Relaxed structures: InAlPSb

In InAlPSb, one In atom in 6 (site 3 of 3) was replaced by Cd, Sn or Pb. All runs used one cell of 24 atoms, in which the atoms and the lattice relaxed.

InAlPSb (Pmm2), relaxed in r2SCAN (our DFT code):
{"group": "Pmm2", "cell": {"a": 4.251, "b": 4.254, "c": 18.056}, "sites": [["Al", "1a", 0, 0, 0.3474], ["Al", "1a", 0, 0, 0.6577], ["Al", "1d", 0.5, 0.5, 0.484], ["In", "1a", 0, 0, 0.0036], ["In", "1d", 0.5, 0.5, 0.1997], ["In", "1d", 0.5, 0.5, 0.8075], ["P", "1b", 0, 0.5, 0.2811], ["P", "1c", 0.5, 0, 0.415], ["P", "1c", 0.5, 0, 0.7257], ["Sb", "1b", 0, 0.5, 0.571], ["Sb", "1b", 0, 0.5, 0.9058], ["Sb", "1c", 0.5, 0, 0.1016]]}

InAlPSb (Pmm2), relaxed in PBEsol (our DFT code):
{"group": "Pmm2", "cell": {"a": 4.24, "b": 4.243, "c": 17.918}, "sites": [["Al", "1a", 0, 0, 0.3474], ["Al", "1a", 0, 0, 0.6579], ["Al", "1d", 0.5, 0.5, 0.4833], ["In", "1a", 0, 0, 0.0038], ["In", "1d", 0.5, 0.5, 0.2002], ["In", "1d", 0.5, 0.5, 0.8074], ["P", "1b", 0, 0.5, 0.2813], ["P", "1c", 0.5, 0, 0.4146], ["P", "1c", 0.5, 0, 0.7258], ["Sb", "1b", 0, 0.5, 0.5707], ["Sb", "1b", 0, 0.5, 0.9058], ["Sb", "1c", 0.5, 0, 0.1018]]}

InAlPSb (Pmm2), relaxed in r2SCAN+rVV10 (our DFT code):
{"group": "Pmm2", "cell": {"a": 4.237, "b": 4.24, "c": 17.985}, "sites": [["Al", "1a", 0, 0, 0.3473], ["Al", "1a", 0, 0, 0.6579], ["Al", "1d", 0.5, 0.5, 0.4838], ["In", "1a", 0, 0, 0.0036], ["In", "1d", 0.5, 0.5, 0.1997], ["In", "1d", 0.5, 0.5, 0.8076], ["P", "1b", 0, 0.5, 0.281], ["P", "1c", 0.5, 0, 0.4149], ["P", "1c", 0.5, 0, 0.7258], ["Sb", "1b", 0, 0.5, 0.571], ["Sb", "1b", 0, 0.5, 0.9058], ["Sb", "1c", 0.5, 0, 0.1015]]}

InAlPSb (Pmm2), relaxed in OFR2 (VASP):
{"group": "Pmm2", "cell": {"a": 4.232, "b": 4.235, "c": 17.953}, "sites": [["Al", "1a", 0, 0, 0.3472], ["Al", "1a", 0, 0, 0.658], ["Al", "1d", 0.5, 0.5, 0.4838], ["In", "1a", 0, 0, 0.0036], ["In", "1d", 0.5, 0.5, 0.1995], ["In", "1d", 0.5, 0.5, 0.8078], ["P", "1b", 0, 0.5, 0.2808], ["P", "1c", 0.5, 0, 0.4148], ["P", "1c", 0.5, 0, 0.726], ["Sb", "1b", 0, 0.5, 0.571], ["Sb", "1b", 0, 0.5, 0.9059], ["Sb", "1c", 0.5, 0, 0.1014]]}

InAlPSb (Pmm2), relaxed in HSE06 (our DFT code):
{"group": "Pmm2", "cell": {"a": 4.245, "b": 4.247, "c": 18.047}, "sites": [["Al", "1a", 0, 0, 0.3473], ["Al", "1a", 0, 0, 0.6578], ["Al", "1d", 0.5, 0.5, 0.484], ["In", "1a", 0, 0, 0.0036], ["In", "1d", 0.5, 0.5, 0.1995], ["In", "1d", 0.5, 0.5, 0.8077], ["P", "1b", 0, 0.5, 0.2807], ["P", "1c", 0.5, 0, 0.415], ["P", "1c", 0.5, 0, 0.7261], ["Sb", "1b", 0, 0.5, 0.571], ["Sb", "1b", 0, 0.5, 0.9059], ["Sb", "1c", 0.5, 0, 0.1014]]}

Cd substituting for In (site 3 of 3) in InAlPSb (Pmm2), 1 in 6, spin-polarized, relaxed in r2SCAN (our DFT code):
24
Lattice="-4.1675 4.2306 0 4.1675 4.2306 0 0 -4.2306 -18.4265" pbc="T T T"
Sb -2.084 0.003 -16.661
Sb 2.084 -0.003 -16.661
In -2.084 2.115 -14.844
In 2.084 2.115 -14.849
P 0 -2.115 -13.348
P 0 2.115 -13.348
Al 0 0 -12.102
Al 0 4.231 -12.102
Sb -2.084 -0.006 -10.511
Sb 2.084 0.006 -10.511
Al -2.084 2.115 -8.935
Al 2.084 2.115 -8.909
P -0.016 2.115 -7.661
P 0.016 6.346 -7.661
Al 0 0 -6.412
Al 0 4.231 -6.412
P 2.084 4.203 -5.19
P -2.084 4.258 -5.19
Cd -2.084 2.115 -3.84
In 2.084 2.115 -3.717
Sb -0.067 2.115 -1.849
Sb 0.067 6.346 -1.849
In 0 0 -0.064
In 0 4.231 -0.064

Cd substituting for In (site 3 of 3) in InAlPSb (Pmm2), 1 in 6, spin-polarized, relaxed in PBEsol (our DFT code):
24
Lattice="-4.1522 4.2179 0 4.1522 4.2179 0 0 -4.2179 -18.298" pbc="T T T"
Sb -2.076 0.009 -16.553
Sb 2.076 -0.009 -16.553
In 2.076 2.109 -14.756
In -2.076 2.109 -14.74
P -0.002 -2.109 -13.261
P 0.002 2.109 -13.261
Al 0 0 -12.025
Al 0 4.218 -12.025
Sb -2.076 -0.008 -10.434
Sb 2.076 0.008 -10.434
Al -2.076 2.109 -8.865
Al 2.076 2.109 -8.834
P -0.017 2.109 -7.596
P 0.017 6.327 -7.596
Al 0 0 -6.36
Al 0 4.218 -6.36
P -2.076 4.248 -5.142
P 2.076 4.188 -5.142
Cd -2.076 2.109 -3.834
In 2.076 2.109 -3.67
Sb -0.092 2.109 -1.846
Sb 0.092 6.327 -1.846
In 0 0 -0.076
In 0 4.218 -0.076

Cd substituting for In (site 3 of 3) in InAlPSb (Pmm2), 1 in 6, spin-polarized, relaxed in r2SCAN+rVV10 (our DFT code):
24
Lattice="-4.1525 4.2156 0 4.1525 4.2156 0 0 -4.2156 -18.3618" pbc="T T T"
Sb -2.076 0.004 -16.606
Sb 2.076 -0.004 -16.606
In -2.076 2.108 -14.795
In 2.076 2.108 -14.801
P 0 -2.108 -13.304
P 0 2.108 -13.304
Al 0 0 -12.064
Al 0 4.216 -12.064
Sb -2.076 -0.007 -10.475
Sb 2.076 0.007 -10.475
Al -2.076 2.108 -8.902
Al 2.076 2.108 -8.875
P -0.016 2.108 -7.631
P 0.016 6.323 -7.631
Al 0 0 -6.385
Al 0 4.216 -6.385
P -2.076 4.245 -5.166
P 2.076 4.186 -5.166
Cd -2.076 2.108 -3.828
In 2.076 2.108 -3.695
Sb -0.072 2.108 -1.844
Sb 0.072 6.323 -1.844
In 0 0 -0.066
In 0 4.216 -0.066

Sn substituting for In (site 3 of 3) in InAlPSb (Pmm2), 1 in 6, relaxed in r2SCAN (our DFT code) (doubtful):
24
Lattice="-4.2605 4.3043 0 4.2605 4.3043 0 0 -4.3043 -17.9464" pbc="T T T"
Sb -2.13 -0.002 -16.232
Sb 2.13 0.002 -16.232
In -2.13 2.152 -14.467
In 2.13 2.152 -14.459
P 0.003 -2.152 -12.996
P -0.003 2.152 -12.996
Al 0 0 -11.784
Al 0 4.304 -11.784
Sb -2.13 -0.003 -10.222
Sb 2.13 0.003 -10.222
Al -2.13 2.152 -8.682
Al 2.13 2.152 -8.667
P -0.005 2.152 -7.443
P 0.005 6.457 -7.443
Al 0 0 -6.285
Al 0 4.304 -6.285
P -2.13 4.338 -5.083
P 2.13 4.271 -5.083
Sn -2.13 2.152 -3.647
In 2.13 2.152 -3.646
Sb 0.022 2.152 -1.825
Sb -0.022 6.457 -1.825
In 0 0 -0.053
In 0 4.304 -0.053

Sn substituting for In (site 3 of 3) in InAlPSb (Pmm2), 1 in 6, relaxed in PBEsol (our DFT code):
24
Lattice="-4.2606 4.3036 0 4.2606 4.3036 0 0 -4.3036 -17.6989" pbc="T T T"
Sb -2.13 0.004 -16.012
Sb 2.13 -0.004 -16.012
In -2.13 2.152 -14.254
In 2.13 2.152 -14.259
P -0.001 -2.152 -12.81
P 0.001 2.152 -12.81
Al 0 0 -11.616
Al 0 4.304 -11.616
Sb -2.13 -0.001 -10.064
Sb 2.13 0.001 -10.064
Al -2.13 2.152 -8.533
Al 2.13 2.152 -8.525
P 0 2.152 -7.325
P 0 6.455 -7.325
Al 0 0 -6.207
Al 0 4.304 -6.207
P -2.13 4.325 -5.025
P 2.13 4.282 -5.025
Sn -2.13 2.152 -3.613
In 2.13 2.152 -3.626
Sb 0.024 2.152 -1.819
Sb -0.024 6.455 -1.819
In 0 0 -0.062
In 0 4.304 -0.062

Sn substituting for In (site 3 of 3) in InAlPSb (Pmm2), 1 in 6, relaxed in r2SCAN+rVV10 (our DFT code):
24
Lattice="-4.2461 4.3005 0 4.2461 4.3005 0 0 -4.3005 -17.81" pbc="T T T"
Sb -2.123 0.002 -16.111
Sb 2.123 -0.002 -16.111
In -2.123 2.15 -14.355
In 2.123 2.15 -14.354
P 0.001 -2.15 -12.895
P -0.001 2.15 -12.895
Al 0 0 -11.697
Al 0 4.3 -11.697
Sb -2.123 -0.002 -10.139
Sb 2.123 0.002 -10.139
Al -2.123 2.15 -8.61
Al 2.123 2.15 -8.598
P -0.003 2.15 -7.379
P 0.003 6.451 -7.379
Al 0 0 -6.238
Al 0 4.3 -6.238
P -2.123 4.329 -5.037
P 2.123 4.272 -5.037
Sn -2.123 2.15 -3.626
In 2.123 2.15 -3.625
Sb 0.019 2.15 -1.817
Sb -0.019 6.451 -1.817
In 0 0 -0.059
In 0 4.3 -0.059

Sn substituting for In (site 3 of 3) in InAlPSb (Pmm2), 1 in 6, relaxed in OFR2 (VASP):
24
Lattice="-4.2464 4.2947 0 4.2464 4.2947 0 0 -4.2947 -17.7628" pbc="T T T"
Sb -2.123 0.003 -16.07
Sb 2.123 -0.003 -16.07
In -2.123 2.147 -14.316
In 2.123 2.147 -14.319
P 0 -2.147 -12.864
P 0 2.147 -12.864
Al 0 0 -11.664
Al 0 4.295 -11.664
Sb -2.123 -0.001 -10.111
Sb 2.123 0.001 -10.111
Al -2.123 2.147 -8.582
Al 2.123 2.147 -8.573
P -0.002 2.147 -7.357
P 0.002 6.442 -7.357
Al 0 0 -6.223
Al 0 4.295 -6.223
P -2.123 4.322 -5.027
P 2.123 4.267 -5.027
Sn -2.123 2.147 -3.615
In 2.123 2.147 -3.612
Sb 0.018 2.147 -1.812
Sb -0.018 6.442 -1.812
In 0 0 -0.058
In 0 4.295 -0.058

Sn substituting for In (site 3 of 3) in InAlPSb (Pmm2), 1 in 6, relaxed in HSE06 (our DFT code):
24
Lattice="-4.244 4.2987 0 4.244 4.2987 0 0 -4.2987 -17.9834" pbc="T T T"
Sb -2.122 -0.004 -16.262
Sb 2.122 0.004 -16.262
In -2.122 2.149 -14.506
In 2.122 2.149 -14.491
P 0.006 -2.149 -13.028
P -0.006 2.149 -13.028
Al 0 0 -11.815
Al 0 4.299 -11.815
Sb -2.122 -0.007 -10.247
Sb 2.122 0.007 -10.247
Al -2.122 2.149 -8.714
Al 2.122 2.149 -8.689
P -0.009 2.149 -7.462
P 0.009 6.448 -7.462
Al 0 0 -6.299
Al 0 4.299 -6.299
P -2.122 4.339 -5.085
P 2.122 4.259 -5.085
Sn -2.122 2.149 -3.653
In 2.122 2.149 -3.637
Sb 0.015 2.149 -1.818
Sb -0.015 6.448 -1.818
In 0 0 -0.049
In 0 4.299 -0.049

Pb substituting for In (site 3 of 3) in InAlPSb (Pmm2), 1 in 6, relaxed in r2SCAN (our DFT code):
24
Lattice="-4.2578 4.2839 0 4.2578 4.2839 0 0 -4.2839 -18.204" pbc="T T T"
In 0 -4.284 -18.201
In 0 0 -18.201
Sb -2.129 -0.038 -16.427
Sb 2.129 0.038 -16.427
In -2.129 2.142 -14.698
In 2.129 2.142 -14.618
P 0.019 -2.142 -13.184
P -0.019 2.142 -13.184
Al 0 0 -11.968
Al 0 4.284 -11.968
Sb -2.129 -0.012 -10.403
Sb 2.129 0.012 -10.403
Al -2.129 2.142 -8.863
Al 2.129 2.142 -8.823
P -0.018 2.142 -7.602
P 0.018 6.426 -7.602
Al 0 0 -6.402
Al 0 4.284 -6.402
P 2.129 4.224 -5.221
P -2.129 4.344 -5.221
In 2.129 2.142 -3.744
Pb -2.129 2.142 -3.574
Sb 0.163 2.142 -1.759
Sb -0.163 6.426 -1.759

Pb substituting for In (site 3 of 3) in InAlPSb (Pmm2), 1 in 6, relaxed in PBEsol (our DFT code):
24
Lattice="-4.2484 4.2747 0 4.2484 4.2747 0 0 -4.2747 -18.0419" pbc="T T T"
Sb -2.124 -0.047 -16.283
Sb 2.124 0.047 -16.283
In -2.124 2.137 -14.576
In 2.124 2.137 -14.474
P 0.025 -2.137 -13.068
P -0.025 2.137 -13.068
Al 0 0 -11.863
Al 0 4.275 -11.863
Sb -2.124 -0.013 -10.303
Sb 2.124 0.013 -10.303
Al -2.124 2.137 -8.77
Al 2.124 2.137 -8.729
P -0.014 2.137 -7.524
P 0.014 6.412 -7.524
Al 0 0 -6.346
Al 0 4.275 -6.346
P 2.124 4.245 -5.175
P -2.124 4.304 -5.175
In 2.124 2.137 -3.765
Pb -2.124 2.137 -3.51
Sb 0.201 2.137 -1.752
Sb -0.201 6.412 -1.752
In 0 0 -0.003
In 0 4.275 -0.003

Pb substituting for In (site 3 of 3) in InAlPSb (Pmm2), 1 in 6, relaxed in r2SCAN+rVV10 (our DFT code):
24
Lattice="-4.2438 4.2701 0 4.2438 4.2701 0 0 -4.2701 -18.1295" pbc="T T T"
Sb -2.122 -0.041 -16.361
Sb 2.122 0.041 -16.361
In -2.122 2.135 -14.644
In 2.122 2.135 -14.555
P 0.022 -2.135 -13.132
P -0.022 2.135 -13.132
Al 0 0 -11.922
Al 0 4.27 -11.922
Sb -2.122 -0.013 -10.361
Sb 2.122 0.013 -10.361
Al -2.122 2.135 -8.825
Al 2.122 2.135 -8.783
P -0.018 2.135 -7.568
P 0.018 6.405 -7.568
Al 0 0 -6.373
Al 0 4.27 -6.373
P 2.122 4.215 -5.198
P -2.122 4.325 -5.198
In 2.122 2.135 -3.735
Pb -2.122 2.135 -3.551
Sb 0.169 2.135 -1.752
Sb -0.169 6.405 -1.752
In 0 0 0.001
In 0 4.27 0.001

Pb substituting for In (site 3 of 3) in InAlPSb (Pmm2), 1 in 6, relaxed in OFR2 (VASP):
24
Lattice="-4.2397 4.2658 0 4.2397 4.2658 0 0 -4.2658 -18.0926" pbc="T T T"
Sb -2.12 -0.041 -16.333
Sb 2.12 0.041 -16.333
In -2.12 2.133 -14.623
In 2.12 2.133 -14.532
P 0.022 -2.133 -13.112
P -0.022 2.133 -13.112
Al 0 0 -11.9
Al 0 4.266 -11.9
Sb -2.12 -0.011 -10.338
Sb 2.12 0.011 -10.338
Al -2.12 2.133 -8.8
Al 2.12 2.133 -8.765
P -0.016 2.133 -7.549
P 0.016 6.399 -7.549
Al 0 0 -6.357
Al 0 4.266 -6.357
P 2.12 4.214 -5.181
P -2.12 4.317 -5.181
In 2.12 2.133 -3.723
Pb -2.12 2.133 -3.538
Sb 0.167 2.133 -1.748
Sb -0.167 6.399 -1.748
In 0 0 0
In 0 4.266 0

Pb substituting for In (site 3 of 3) in InAlPSb (Pmm2), 1 in 6, relaxed in HSE06 (our DFT code):
24
Lattice="-4.2481 4.278 0 4.2481 4.278 0 0 -4.278 -18.2093" pbc="T T T"
In 0 0 -18.205
In 0 4.278 -18.205
Sb -2.124 -0.035 -16.433
Sb 2.124 0.035 -16.433
In -2.124 2.139 -14.705
In 2.124 2.139 -14.629
P 0.019 -2.139 -13.195
P -0.019 2.139 -13.195
Al 0 0 -11.974
Al 0 4.278 -11.974
Sb -2.124 -0.015 -10.408
Sb 2.124 0.015 -10.408
Al -2.124 2.139 -8.871
Al 2.124 2.139 -8.823
P -0.022 2.139 -7.606
P 0.022 6.417 -7.606
Al 0 0 -6.402
Al 0 4.278 -6.402
P 2.124 4.208 -5.213
P -2.124 4.349 -5.213
In 2.124 2.139 -3.72
Pb -2.124 2.139 -3.59
Sb 0.14 2.139 -1.755
Sb -0.14 6.417 -1.755
